Computed properties of NbV3Mo2Al2 (C2)

This crystal was modelled from V2MoAl (Ama2) by replacing 25% of the V by Nb in an ordered pattern.

Method
The geometry is from r2SCAN (VASP, 500 eV cutoff) under symmetry constraints. Values from PBEsol (Quantum ESPRESSO) and the machine-learned potential PET-OMAD-S follow a separate relaxation.

Computing times, on virtual CPUs of a shared Intel Xeon server
Method | k-points | One run
r2SCAN (VASP) | 8×8×8 | not given
PBEsol (Quantum ESPRESSO) | 8×8×8 | 3.7 min on 8 CPUs
PET-OMAD-S | n/a | under 1 s on 1 CPU
One run is the wall time to compute the 8-atom cell from scratch, at fixed geometry with those k-points, plus any analysis of its bands, orbitals and charges, which differs between methods.

The density of states is a broadened average over interpolated bands, and can be 20% or more from the value at the Fermi level itself.

Structure
data_NbV3Mo2Al2
_symmetry_space_group_name_H-M 'C2'
_symmetry_Int_Tables_number 5
_cell_length_a 6.932
_cell_length_b 6.968
_cell_length_c 4.897
_cell_angle_alpha 90
_cell_angle_beta 90.76
_cell_angle_gamma 90
loop_
_atom_site_label
_atom_site_fract_x
_atom_site_fract_y
_atom_site_fract_z
Al1 0.2456 0.2567 0.742
Nb1 0 0.0104 0
V1 0 0.9939 0.5
V2 0.1308 0.3867 0.2481
Mo1 0.3751 0.1307 0.2476

Properties
Formation energy (eV/atom): r2SCAN gives −0.222, PBEsol gives −0.190, PET-OMAD-S gives −0.193
Volume per atom (Å³): r2SCAN gives 14.78, PBEsol gives 14.46, PET-OMAD-S gives 14.44
Bulk modulus (GPa): PET-OMAD-S gives 173
Density of states within 0.4 eV of E_F (states/eV per atom): r2SCAN gives 1.09, PBEsol gives 1.15

It has no band gap in r2SCAN, and the states at the Fermi level are mainly V d and Mo d.

Stability
At 0 K, PET-OMAD-S finds no imaginary vibration in a supercell of 64 atoms. Its r2SCAN energy of mixing from V2MoAl and Nb2MoAl in the Ama2 structure is +12 meV/atom.